Relaxed structures: GeSi3O8

In GeSi3O8, a fraction x of the Ge atoms was replaced by Sn. Every composition used one cell of 24 atoms with 2 of these sites, and the atoms and the lattice relaxed.

SnGeSi6O16 (C2/m), relaxed in PBEsol (GPAW):
{"group": "C2/m", "cell": {"a": 12.064, "b": 5.59, "c": 8.574, "beta": 134.32}, "sites": [["Ge", "2c", 0, 0, 0.5], ["O", "4i", 0.1466, 0.5, 0.8064], ["O", "4i", 0.1497, 0, 0.3037], ["O", "4i", 0.1659, 0, 0.8144], ["O", "4i", 0.1679, 0.5, 0.3269], ["O", "8j", 0.0984, 0.2619, 0.4993], ["O", "8j", 0.1022, 0.223, 0.9992], ["Si", "2a", 0, 0, 0], ["Si", "2d", 0, 0.5, 0.5], ["Si", "4e", 0.25, 0.25, 0], ["Si", "4f", 0.25, 0.25, 0.5], ["Sn", "2b", 0, 0.5, 0]]}
